MnFe2PdAs8 (P2/m)

The starting structure is that of Fe3NiAs8 (P2/m), with the Fe on one of its sites replaced by Mn, and Ni replaced by Pd.

VASP relaxed the atoms and the lattice in PBE, with PBE PAW potentials (Mn_pv, Fe_pv, As, Pd), a 520 eV cutoff, Gaussian smearing of 0.1 eV and 5×9×2 k-points along the computed cell's own vectors. The spins are collinear and spin–orbit coupling is left out, so no moment has an orbital part. An atom's moment is the part within a sphere round it, so the atoms' moments needn't add up to the cell's. In a test, such moments on V to Ni lay typically 0.2 to 0.4 μB from measured ordered moments. In a test, a search of spin orders like the one below ended with antiparallel spins for three in four known antiferromagnets, and with parallel ones for seven in eight ferromagnets.

Computing times, on virtual CPUs of a shared server
Method | k-points | Work | Runs | Total CPU time
PBE (VASP) | 5×9×2 | 1 cell of 12 atoms, relaxed | 7 | 4 h
A total includes any relaxation, mostly from another method's geometry, and further runs for band edges, spin states, other properties or references, whose cells and meshes can differ.

The PBE formation energy is against the pure elements, each relaxed by the same method, and has no fitted corrections. In a test on known compounds, such values lay typically 0.05 eV per atom from measured enthalpies, and over 0.18 in one case of ten. It doesn't show whether the crystal is stable against other compounds.

The crystal is monoclinic, P2/m (No. 10), with a = 5.356 Å, b = 2.995 Å, c = 12.195 Å, β = 90.2°. These and the sites are of the conventional cell, and the computed one has 12 atoms.

Element | Site | Position | Spin moment in PBE (μB)
Mn | 1a | 0, 0, 0 | 0.94
Fe | 2n | 0.5039, 1/2, 0.2482 | 0.53
As | 2n | 0.6834, 1/2, 0.0683 | −0.04
As | 2n | 0.3424, 1/2, 0.4247 | −0.01
As | 2m | 0.1937, 0, 0.1783 | −0.03
As | 2m | 0.1798, 0, 0.6935 | −0.02
Pd | 1c | 0, 0, 1/2 | −0.02

Property | Method and value
Net spin moment of the 12-atom cell | PBE gives 1.65 μB
Formation energy | PBE gives −0.250 eV/atom
Volume | PBE gives 16.30 Å³ per atom

In PBE the state given has parallel spins, and no gap or one of under 0.1 eV. Its spins started with sizes of 4 μB on Mn and 3 μB on Fe. The crystal was first relaxed from a start with parallel spins, and two other patterns of signs were then tried at that geometry. The first state is the one given. The nearest other had antiparallel spins that cancel, and lay within 1 meV per atom of Fe or Mn of it, above or below. So small a difference leaves the true order open. The relaxation kept the symmetry of the atoms and their starting spins. Any distortions of under 0.02 Å were then averaged out.